Relaxed structures: Ga3As2Sb

In Ga3As2Sb, every Ga atom was replaced by Al or In. Each began in the structure of Ga3As2Sb, and the atoms and the lattice relaxed within its symmetry.

Ga3As2Sb (I-4m2), relaxed in PBE+D4 (CP2K):
{"group": "I-4m2", "cell": {"a": 4.13, "c": 17.467}, "sites": [["As", "4f", 0, 0.5, 0.579], ["Ga", "2a", 0, 0, 0], ["Ga", "4e", 0, 0, 0.3421], ["Sb", "2c", 0, 0.5, 0.25]]}

Al3As2Sb (I-4m2), relaxed in PBE+D4 (CP2K):
{"group": "I-4m2", "cell": {"a": 4.131, "c": 17.459}, "sites": [["Al", "2a", 0, 0, 0], ["Al", "4e", 0, 0, 0.3422], ["As", "4f", 0, 0.5, 0.5787], ["Sb", "2c", 0, 0.5, 0.25]]}

In3As2Sb (I-4m2), relaxed in PBE+D4 (CP2K):
{"group": "I-4m2", "cell": {"a": 4.443, "c": 18.75}, "sites": [["As", "4f", 0, 0.5, 0.5793], ["In", "2a", 0, 0, 0], ["In", "4e", 0, 0, 0.3412], ["Sb", "2c", 0, 0.5, 0.25]]}

Al3As2Sb (I-4m2), held on the lattice of Ga3As2Sb, relaxed in PBEsol (VASP):
{"group": "I-4m2", "cell": {"a": 4.119, "c": 17.387}, "sites": [["Al", "2a", 0, 0, 0], ["Al", "4e", 0, 0, 0.3424], ["As", "4f", 0, 0.5, 0.5786], ["Sb", "2c", 0, 0.5, 0.25]]}

Al3As2Sb (I-4m2), held on the lattice of Ga3As2Sb, relaxed in PBE+D4 (CP2K):
{"group": "I-4m2", "cell": {"a": 4.13, "c": 17.471}, "sites": [["Al", "2a", 0, 0, 0], ["Al", "4e", 0, 0, 0.3422], ["As", "4f", 0, 0.5, 0.5787], ["Sb", "2c", 0, 0.5, 0.25]]}
